Relaxed structures: ScSb3Se3Te3

In ScSb3Se3Te3, one Sb atom in 9 (site 2 of 3) was replaced by Pb or Bi. All runs used one cell of 30 atoms, in which the atoms and the lattice relaxed.

ScSb3Se3Te3 (Cm), relaxed in r2SCAN+D3(BJ):
{"group": "Cm", "cell": {"a": 7.112, "b": 4.107, "c": 20.088, "beta": 96.69}, "sites": [["Sb", "2a", 0.1947, 0.5, 0.0856], ["Sb", "2a", 0.301, 0, 0.9027], ["Sb", "2a", 0.3072, 0.5, 0.4189], ["Sc", "2a", 0.1992, 0, 0.5984], ["Se", "2a", 0.0049, 0.5, 0.5163], ["Se", "2a", 0.3861, 0.5, 0.6596], ["Se", "2a", 0.4988, 0.5, 0.9965], ["Te", "2a", 0.1057, 0.5, 0.8153], ["Te", "2a", 0.1116, 0, 0.3319], ["Te", "2a", 0.3908, 0, 0.1748]]}

ScSb3Se3Te3 (Cm), relaxed in rVV10:
{"group": "Cm", "cell": {"a": 7.252, "b": 4.189, "c": 20.081, "beta": 96.78}, "sites": [["Sb", "2a", 0.1933, 0, 0.5831], ["Sb", "2a", 0.1997, 0.5, 0.1], ["Sb", "2a", 0.3045, 0, 0.9121], ["Sc", "2a", 0.3005, 0.5, 0.4002], ["Se", "2a", 0.0008, 0, 0.0029], ["Se", "2a", 0.1135, 0, 0.3384], ["Se", "2a", 0.495, 0, 0.4819], ["Te", "2a", 0.1079, 0.5, 0.8209], ["Te", "2a", 0.3893, 0.5, 0.6715], ["Te", "2a", 0.3953, 0, 0.1889]]}

ScSb3Se3Te3 (Cm), relaxed in r2SCAN+rVV10:
{"group": "Cm", "cell": {"a": 7.119, "b": 4.112, "c": 20.111, "beta": 96.7}, "sites": [["Sb", "2a", 0.1928, 0, 0.5812], ["Sb", "2a", 0.1989, 0.5, 0.0973], ["Sb", "2a", 0.3053, 0, 0.9144], ["Sc", "2a", 0.3008, 0.5, 0.4016], ["Se", "2a", 0.0012, 0, 0.0035], ["Se", "2a", 0.1139, 0, 0.3403], ["Se", "2a", 0.4952, 0, 0.4837], ["Te", "2a", 0.1092, 0.5, 0.8252], ["Te", "2a", 0.3884, 0.5, 0.6681], ["Te", "2a", 0.3943, 0, 0.1847]]}

ScSb3Se3Te3 (Cm), relaxed in HSE06+D3(BJ):
{"group": "Cm", "cell": {"a": 7.0, "b": 4.044, "c": 19.309, "beta": 96.85}, "sites": [["Sb", "2a", 0.1943, 0, 0.5849], ["Sb", "2a", 0.1994, 0.5, 0.099], ["Sb", "2a", 0.3041, 0, 0.9114], ["Sc", "2a", 0.3006, 0.5, 0.4007], ["Se", "2a", 0.0009, 0, 0.002], ["Se", "2a", 0.1124, 0, 0.335], ["Se", "2a", 0.495, 0, 0.4841], ["Te", "2a", 0.1071, 0.5, 0.8187], ["Te", "2a", 0.3907, 0.5, 0.6749], ["Te", "2a", 0.3957, 0, 0.1893]]}

Pb substituting for Sb (site 2 of 3) in ScSb3Se3Te3 (Cm), 1 in 9, spin-polarized, relaxed in r2SCAN+D3(BJ):
30
Lattice="0.0009 7.0805 -0.0026 -6.1314 -3.541 -0.0026 -2.0317 1.173 20.2508" pbc="T T T"
Pb -4.088 4.721 1.882
Sb -6.132 1.18 2.121
Sb -2.045 1.181 2.124
Te -6.209 -1.136 3.818
Te -4.09 2.274 3.818
Te -1.97 5.946 3.818
Se -4.08 -0.012 6.94
Se -6.117 3.539 6.938
Se -2.043 3.54 6.94
Sc -6.125 1.176 8.168
Sc -2.037 1.176 8.171
Sc -4.081 4.716 8.175
Se -6.127 -1.183 9.816
Se -4.077 2.351 9.816
Se -2.03 5.896 9.816
Sb -4.085 -0.001 11.769
Sb -6.129 3.538 11.767
Sb -2.041 3.539 11.77
Te -6.128 1.178 13.51
Te -2.041 1.178 13.513
Te -4.085 4.719 13.512
Te -6.115 -1.19 16.638
Te -4.071 2.35 16.662
Te -2.027 5.891 16.662
Sb -4.08 -0.013 18.459
Sb -6.116 3.54 18.456
Sb -2.021 3.527 18.459
Se -6.118 1.21 20.174
Se -2.064 1.153 20.177
Se -4.042 4.694 20.174

Pb substituting for Sb (site 2 of 3) in ScSb3Se3Te3 (Cm), 1 in 9, spin-polarized, relaxed in rVV10:
30
Lattice="-0.0124 7.2147 -0.0047 -6.2544 -3.5966 -0.0047 -2.0664 1.193 20.1874" pbc="T T T"
Pb -4.195 4.825 1.912
Sb -6.278 1.223 2.136
Sb -2.105 1.214 2.141
Te -6.335 -1.147 3.867
Te -4.19 2.342 3.87
Te -2.042 6.062 3.87
Se -4.163 -0.007 6.874
Se -6.249 3.616 6.869
Se -2.092 3.61 6.875
Sc -6.251 1.206 8.11
Sc -2.077 1.2 8.115
Sc -4.171 4.811 8.116
Se -6.249 -1.197 9.747
Se -4.164 2.4 9.747
Se -2.08 6.01 9.747
Sb -4.168 0.004 11.78
Sb -6.261 3.614 11.775
Sb -2.086 3.607 11.78
Te -6.254 1.208 13.551
Te -2.08 1.201 13.556
Te -4.173 4.812 13.552
Te -6.227 -1.21 16.493
Te -4.145 2.393 16.515
Te -2.064 5.997 16.515
Sb -4.139 -0.021 18.361
Sb -6.225 3.603 18.356
Sb -2.048 3.585 18.362
Se -6.236 1.238 20.12
Se -2.097 1.17 20.125
Se -4.121 4.782 20.117

Pb substituting for Sb (site 2 of 3) in ScSb3Se3Te3 (Cm), 1 in 9, spin-polarized, relaxed in r2SCAN+rVV10:
30
Lattice="0.0007 7.0871 -0.0025 -6.1372 -3.5442 -0.0025 -2.0345 1.1746 20.2707" pbc="T T T"
Pb -4.092 4.725 1.882
Sb -6.138 1.181 2.123
Sb -2.047 1.182 2.125
Te -6.213 -1.138 3.822
Te -4.094 2.277 3.822
Te -1.973 5.95 3.822
Se -4.085 -0.011 6.945
Se -6.124 3.543 6.942
Se -2.046 3.544 6.945
Sc -6.131 1.177 8.175
Sc -2.04 1.178 8.178
Sc -4.086 4.721 8.183
Se -6.133 -1.184 9.824
Se -4.082 2.353 9.825
Se -2.033 5.903 9.825
Sb -4.09 -0.001 11.783
Sb -6.136 3.542 11.78
Sb -2.044 3.543 11.783
Te -6.135 1.18 13.527
Te -2.044 1.18 13.529
Te -4.089 4.723 13.529
Te -6.122 -1.19 16.654
Te -4.076 2.353 16.678
Te -2.03 5.897 16.678
Sb -4.085 -0.014 18.477
Sb -6.122 3.544 18.475
Sb -2.023 3.53 18.477
Se -6.125 1.211 20.195
Se -2.066 1.155 20.198
Se -4.047 4.699 20.195

Bi substituting for Sb (site 2 of 3) in ScSb3Se3Te3 (Cm), 1 in 9, relaxed in r2SCAN+D3(BJ):
30
Lattice="0.001 7.1285 -0.0026 -6.173 -3.5652 -0.0026 -2.045 1.1807 19.9927" pbc="T T T"
Se -4.115 0.005 0.038
Se -2.052 3.561 0.037
Se -0.004 7.126 0.038
Bi -4.115 4.752 1.904
Sb -6.173 1.188 1.969
Sb -2.058 1.188 1.971
Te -6.231 -1.156 3.714
Te -4.117 2.313 3.714
Te -2.003 5.974 3.714
Se -4.107 -0.008 6.826
Se -6.161 3.561 6.823
Se -2.051 3.561 6.826
Sc -6.165 1.184 8.039
Sc -2.051 1.183 8.042
Sc -4.106 4.747 8.041
Se -6.164 -1.194 9.677
Se -4.104 2.368 9.676
Se -2.045 5.935 9.676
Sb -4.113 -0.002 11.617
Sb -6.17 3.562 11.614
Sb -2.054 3.562 11.617
Te -6.169 1.186 13.345
Te -2.054 1.186 13.347
Te -4.111 4.75 13.345
Te -6.158 -1.197 16.481
Te -4.1 2.367 16.483
Te -2.042 5.932 16.483
Sb -4.108 -0.012 18.256
Sb -6.159 3.563 18.253
Sb -2.038 3.553 18.256

Bi substituting for Sb (site 2 of 3) in ScSb3Se3Te3 (Cm), 1 in 9, relaxed in rVV10:
30
Lattice="0.0018 7.2691 -0.0034 -6.2944 -3.6361 -0.0034 -2.0811 1.2015 19.9727" pbc="T T T"
Se -4.197 0.005 0.03
Se -2.093 3.632 0.029
Se -0.004 7.267 0.03
Sb -6.293 1.21 2.017
Sb -2.098 1.211 2.02
Bi -4.195 4.845 1.951
Te -6.346 -1.183 3.79
Te -4.198 2.367 3.79
Te -2.05 6.087 3.79
Se -4.186 -0.011 6.777
Se -6.279 3.63 6.773
Se -2.09 3.63 6.777
Sc -6.284 1.206 8.001
Sc -2.089 1.205 8.004
Sc -4.185 4.839 8.003
Se -6.281 -1.221 9.632
Se -4.18 2.41 9.63
Se -2.078 6.051 9.63
Sb -4.193 -0.003 11.643
Sb -6.289 3.632 11.639
Sb -2.093 3.632 11.643
Te -6.289 1.208 13.399
Te -2.093 1.209 13.403
Te -4.189 4.842 13.401
Te -6.275 -1.224 16.38
Te -4.177 2.411 16.381
Te -2.078 6.046 16.381
Sb -4.184 -0.014 18.196
Sb -6.275 3.63 18.192
Sb -2.074 3.621 18.196

Bi substituting for Sb (site 2 of 3) in ScSb3Se3Te3 (Cm), 1 in 9, relaxed in r2SCAN+rVV10:
30
Lattice="0.0012 7.1362 -0.0026 -6.1795 -3.5691 -0.0026 -2.0474 1.1821 20.0157" pbc="T T T"
Se -4.119 0.005 0.037
Se -2.054 3.565 0.037
Se -0.004 7.133 0.037
Bi -4.119 4.757 1.905
Sb -6.179 1.188 1.97
Sb -2.06 1.189 1.973
Te -6.236 -1.157 3.718
Te -4.121 2.316 3.718
Te -2.006 5.979 3.718
Se -4.112 -0.008 6.833
Se -6.168 3.565 6.83
Se -2.054 3.565 6.833
Sc -6.172 1.185 8.048
Sc -2.053 1.185 8.051
Sc -4.111 4.753 8.05
Se -6.171 -1.195 9.689
Se -4.109 2.371 9.687
Se -2.047 5.942 9.687
Sb -4.118 -0.002 11.631
Sb -6.176 3.566 11.629
Sb -2.057 3.566 11.631
Te -6.176 1.187 13.362
Te -2.057 1.187 13.364
Te -4.115 4.755 13.362
Te -6.165 -1.199 16.5
Te -4.104 2.37 16.501
Te -2.044 5.938 16.501
Sb -4.112 -0.012 18.277
Sb -6.165 3.566 18.275
Sb -2.04 3.557 18.277

Bi substituting for Sb (site 2 of 3) in ScSb3Se3Te3 (Cm), 1 in 9, relaxed in HSE06+D3(BJ):
30
Lattice="0.0004 7.0166 -0.0001 -6.0763 -3.5086 -0.0001 -2.0248 1.169 19.229" pbc="T T T"
Se -4.051 0.013 0.008
Se -2.014 3.502 0.008
Se -0.011 7.01 0.008
Sb -6.076 1.169 1.925
Sb -2.026 1.17 1.926
Bi -4.051 4.678 1.869
Te -6.129 -1.139 3.66
Te -4.051 2.278 3.66
Te -1.973 5.878 3.66
Se -4.05 -0.006 6.469
Se -6.07 3.511 6.468
Se -2.029 3.51 6.468
Sc -6.076 1.169 7.718
Sc -2.025 1.169 7.718
Sc -4.05 4.677 7.723
Se -6.079 -1.168 9.319
Se -4.049 2.336 9.318
Se -2.022 5.847 9.318
Sb -4.051 0 11.245
Sb -6.076 3.509 11.245
Sb -2.025 3.508 11.245
Te -6.076 1.17 12.968
Te -2.026 1.169 12.968
Te -4.05 4.677 12.969
Te -6.076 -1.17 15.726
Te -4.05 2.338 15.734
Te -2.024 5.847 15.734
Sb -4.057 -0.004 17.503
Sb -6.075 3.516 17.503
Sb -2.018 3.504 17.503
